Computed properties of SnTi3Se8 (P-4)

This crystal was derived from SnGe3Se8 (P-4; itself made from GeSe2 by substitution) by replacing Ge by Ti.

VASP relaxed the cell in PBEsol, with PBE PAW potentials (Ti_sv, Se, Sn_d), a 500 eV cutoff, Gaussian smearing of 0.02 eV. That geometry also served for GLLB-SC (GPAW). A copy was also relaxed with the machine-learned potential PET-MAD-S 1.6.

Computing times, on virtual CPUs of a shared server
Method | k-points | One run
PBEsol (VASP) | 5×5×3 | not given
GLLB-SC (GPAW) | 5×5×3 | 2.9 min on 2 CPUs
PET-MAD-S 1.6 | n/a | under 1 s on 1 CPU
One run is the wall time to compute the 12-atom cell from scratch, at fixed geometry with those k-points, plus any analysis of its bands, orbitals and charges, which differs between methods.

The crystal is tetragonal (P-4). Its primitive cell in extended XYZ format, in Å:
12
Lattice="0 -5.663 0 5.663 0 0 0 0 10.2878" pbc="T T T"
Ti 0 -2.832 2.448
Ti 0 0 0
Ti 2.832 0 7.84
Se 1.313 -4.345 3.746
Se 1.318 -1.313 6.542
Se 1.486 -1.356 1.291
Se 1.356 -4.177 8.997
Se 4.307 -1.486 8.997
Se 4.177 -4.307 1.291
Se 4.345 -4.35 6.542
Se 4.35 -1.318 3.746
Sn 2.832 -2.832 5.144

Property | Method and value
Band gap (eV) | PBEsol gives 0.86, GLLB-SC gives 1.74
Formation energy (eV/atom) | PBEsol gives −0.659, PET-MAD-S 1.6 gives −0.871
Volume per atom (Å³) | PBEsol gives 27.49, PET-MAD-S 1.6 gives 30.12
Bulk modulus (GPa) | PET-MAD-S 1.6 gives 13
Harmonic-mean electron mass (m_e) | PBEsol gives 1.021
Harmonic-mean hole mass (m_e) | PBEsol gives 1.23, GLLB-SC gives 1.39

In PBEsol the gap is indirect; the valence edge is mainly Se p; the conduction edge is mainly Ti d and Se p. Local-orbital LDA in the program SIESTA disagrees on the harmonic-mean electron mass, giving 0.435 m_e.

At 0 K, PET-MAD-S 1.6 finds no imaginary vibration in a supercell of 48 atoms.